Relaxed structures: LiOH

One point defect at a time was put into LiOH: Li vacancy; H interstitial. The perfect cell has 48 atoms. Its lattice was held, and the atoms relaxed.

LiOH (P4/nmm), relaxed in r2SCAN+D3(BJ):
{"group": "P4/nmm", "origin": 2, "cell": {"a": 3.486, "c": 4.116}, "sites": [["H", "2c", 0.25, 0.25, 0.4381], ["Li", "2a", 0.25, 0.75, 0], ["O", "2c", 0.25, 0.25, 0.205]]}

A neutral Li vacancy in LiOH (P4/nmm), 48-atom cell, spin-polarized, relaxed in r2SCAN+D3(BJ):
{"group": "I-42m", "cell": {"a": 9.86, "c": 8.232}, "sites": [["H", "8i", 0.0985, 0.0985, 0.7895], ["H", "8i", 0.1336, 0.1336, 0.279], ["H", "16j", 0.1211, 0.3652, 0.7166], ["Li", "2b", 0, 0, 0.5], ["Li", "4c", 0, 0.5, 0], ["Li", "8f", 0, 0.2426, 0], ["Li", "8g", 0, 0.2504, 0.5], ["Li", "8i", 0.2472, 0.2472, 0.5001], ["O", "8i", 0.122, 0.122, 0.394], ["O", "8i", 0.1347, 0.1347, 0.8889], ["O", "16j", 0.1245, 0.3728, 0.1009]]}

A neutral Li vacancy in LiOH (P4/nmm), 48-atom cell, spin-polarized, relaxed in PBE+D3(BJ):
{"group": "I-42m", "cell": {"a": 9.931, "c": 8.189}, "sites": [["H", "8i", 0.1012, 0.1012, 0.7823], ["H", "8i", 0.1308, 0.1308, 0.2759], ["H", "16j", 0.1232, 0.3626, 0.7168], ["Li", "2b", 0, 0, 0.5], ["Li", "4c", 0, 0.5, 0], ["Li", "8f", 0, 0.2398, 0], ["Li", "8g", 0, 0.2503, 0.5], ["Li", "8i", 0.2475, 0.2475, 0.4957], ["O", "8i", 0.1215, 0.1215, 0.393], ["O", "8i", 0.1352, 0.1352, 0.8851], ["O", "16j", 0.125, 0.3721, 0.0996]]}

A neutral Li vacancy in LiOH (P4/nmm), 48-atom cell, spin-polarized, relaxed in r2SCAN+D4:
{"group": "I-42m", "cell": {"a": 9.901, "c": 8.415}, "sites": [["H", "8i", 0.1012, 0.1012, 0.792], ["H", "8i", 0.1328, 0.1328, 0.2841], ["H", "16j", 0.1217, 0.3666, 0.7126], ["Li", "2b", 0, 0, 0.5], ["Li", "4c", 0, 0.5, 0], ["Li", "8f", 0, 0.2426, 0], ["Li", "8g", 0, 0.2505, 0.5], ["Li", "8i", 0.2473, 0.2473, 0.5006], ["O", "8i", 0.1223, 0.1223, 0.3968], ["O", "8i", 0.1351, 0.1351, 0.8913], ["O", "16j", 0.1246, 0.3731, 0.099]]}

A neutral H interstitial in LiOH (P4/nmm), 48-atom cell, relaxed in r2SCAN+D3(BJ):
49
Lattice="6.9719 0 4.1162 0 6.9719 4.1162 0 -6.9719 4.1162" pbc="T T T"
H 0.154 1.766 1.869
H 1.805 -0.115 2.4
O 1.72 -3.388 3.059
O 1.818 -0.037 3.357
O 1.835 3.517 3.369
O 5.266 -0.015 3.488
Li 1.864 1.738 4.01
Li 0.112 -3.523 4.133
Li 1.781 -1.784 4.174
Li 5.277 -1.781 4.206
Li 0.099 -0.031 4.224
Li 0.106 3.521 4.208
Li 1.786 5.271 4.17
Li 3.517 -0.049 4.314
Li 5.288 1.745 4.275
Li 3.522 3.53 4.362
H 1.933 -5.228 4.936
O 0.218 -5.225 5.026
O 3.495 -1.862 4.989
O 0.08 -1.769 5.034
O 0.21 1.747 5.03
O 0.082 5.261 5.031
O 3.424 1.735 5.183
H 3.378 -5.217 5.683
H 3.582 -2.055 5.927
H 3.569 5.581 5.936
H 6.935 -1.766 5.983
H 3.855 1.644 6.04
H 1.62 -0.553 6.339
H 1.65 4.053 6.336
Li 1.717 1.75 6.448
H 1.871 -3.375 6.529
H 5.438 -0.078 6.478
H 5.397 3.549 6.469
H 5.098 -3.684 6.684
O 1.722 -0.089 7.178
O 5.295 0.048 7.423
O 5.308 3.446 7.424
O 5.258 -3.464 7.617
Li 3.43 0.002 8.032
Li 3.435 3.483 8.022
Li 5.47 1.747 8.146
Li 5.27 -1.699 8.333
Li 0.115 0.044 8.257
O 2.939 1.741 8.913
O 3.492 -1.617 9.121
H 6.604 1.753 9.929
H 6.929 -1.765 10.102
H 5.126 0.213 10.786
